Relaxed structures: SnBiSbTe4

A uniaxial stress strained a sheet of SnBiSbTe4 in its plane, at right angles to a shortest lattice vector. Positive strain is tensile. The atoms and the rest of the lattice relaxed, so that the only stress is the imposed one.

A sheet of SnBiSbTe4, +1% uniaxial strain in its plane, at right angles to a shortest lattice vector, relaxed in PBE (VASP):
7
Lattice="0 4.4016 0 -3.8586 -2.2008 0 0 0 24.1872" pbc="T T F"
Te -0.033 0 6.499
Bi -2.596 0 8.213
Te -1.297 2.201 10.293
Sn -3.858 2.201 12.194
Te -2.563 0 14.084
Sb -1.26 2.201 16.051
Te -3.828 2.201 17.683

A sheet of SnBiSbTe4, +2% uniaxial strain in its plane, at right angles to a shortest lattice vector, relaxed in PBE (VASP):
7
Lattice="0 4.3919 0 -3.8968 -2.1959 0 0 0 24.1872" pbc="T T F"
Te -0.069 0 6.522
Bi -2.65 0 8.227
Te -1.322 2.196 10.299
Sn -3.894 2.196 12.193
Te -2.578 0 14.077
Sb -1.242 2.196 16.037
Te -3.833 2.196 17.661

A sheet of SnBiSbTe4, +3% uniaxial strain in its plane, at right angles to a shortest lattice vector, relaxed in PBE (VASP):
7
Lattice="0 4.3831 0 -3.935 -2.1916 0 0 0 24.1872" pbc="T T F"
Te -0.101 0 6.544
Bi -2.698 0 8.241
Te -1.347 2.192 10.305
Sn -3.929 2.192 12.193
Te -2.596 0 14.07
Sb -1.226 2.192 16.023
Te -3.843 2.192 17.64

A sheet of SnBiSbTe4, +3% uniaxial strain in its plane, at right angles to a shortest lattice vector, other dimensions held, relaxed in PBE (VASP):
7
Lattice="0 4.4114 0 -3.935 -2.2057 0 0 0 24.1872" pbc="T T F"
Te -0.083 0 6.561
Bi -2.685 0 8.251
Te -1.34 2.206 10.31
Sn -3.93 2.206 12.193
Te -2.601 0 14.065
Sb -1.241 2.206 16.013
Te -3.86 2.206 17.623
